Relaxed structures: Pd2GeIn

Hydrostatic pressure was applied to Pd2GeIn. The atoms and the lattice relaxed at each pressure.

Pd2GeIn (C222), unstable to distortion according to a learned potential, relaxed in r2SCAN (VASP):
{"group": "C222", "cell": {"a": 3.036, "b": 8.589, "c": 5.348}, "sites": [["Ge", "2d", 0, 0, 0.5], ["In", "2b", 0, 0.5, 0], ["Pd", "4k", 0.25, 0.25, 0.731]]}

Pd2GeIn (C222), at 2.5 GPa, relaxed in r2SCAN (VASP):
{"group": "C222", "cell": {"a": 2.996, "b": 8.575, "c": 5.306}, "sites": [["Ge", "2d", 0, 0, 0.5], ["In", "2b", 0, 0.5, 0], ["Pd", "4k", 0.25, 0.25, 0.7323]]}

Pd2GeIn (C222), at 2.5 GPa, relaxed in PBEsol (VASP):
{"group": "C222", "cell": {"a": 2.954, "b": 8.552, "c": 5.261}, "sites": [["Ge", "2d", 0, 0, 0.5], ["In", "2b", 0, 0.5, 0], ["Pd", "4k", 0.25, 0.25, 0.7329]]}

Pd2GeIn (C222), at 5 GPa, relaxed in r2SCAN (VASP):
{"group": "C222", "cell": {"a": 2.963, "b": 8.557, "c": 5.27}, "sites": [["Ge", "2d", 0, 0, 0.5], ["In", "2b", 0, 0.5, 0], ["Pd", "4k", 0.25, 0.25, 0.7333]]}

Pd2GeIn (C222), at 5 GPa, relaxed in PBEsol (VASP):
{"group": "C222", "cell": {"a": 2.926, "b": 8.534, "c": 5.224}, "sites": [["Ge", "2d", 0, 0, 0.5], ["In", "2b", 0, 0.5, 0], ["Pd", "4k", 0.25, 0.25, 0.7338]]}

Pd2GeIn (C222), at 7.5 GPa, relaxed in r2SCAN (VASP):
{"group": "C222", "cell": {"a": 2.934, "b": 8.538, "c": 5.238}, "sites": [["Ge", "2d", 0, 0, 0.5], ["In", "2b", 0, 0.5, 0], ["Pd", "4k", 0.25, 0.25, 0.734]]}

Pd2GeIn (C222), at 7.5 GPa, relaxed in PBEsol (VASP):
{"group": "C222", "cell": {"a": 2.902, "b": 8.515, "c": 5.192}, "sites": [["Ge", "2d", 0, 0, 0.5], ["In", "2b", 0, 0.5, 0], ["Pd", "4k", 0.25, 0.25, 0.7345]]}

Pd2GeIn (C222), at 10 GPa, relaxed in r2SCAN (VASP):
{"group": "C222", "cell": {"a": 2.909, "b": 8.519, "c": 5.208}, "sites": [["Ge", "2d", 0, 0, 0.5], ["In", "2b", 0, 0.5, 0], ["Pd", "4k", 0.25, 0.25, 0.7347]]}

Pd2GeIn (C222), at 10 GPa, relaxed in PBEsol (VASP):
{"group": "C222", "cell": {"a": 2.88, "b": 8.496, "c": 5.162}, "sites": [["Ge", "2d", 0, 0, 0.5], ["In", "2b", 0, 0.5, 0], ["Pd", "4k", 0.25, 0.25, 0.7351]]}
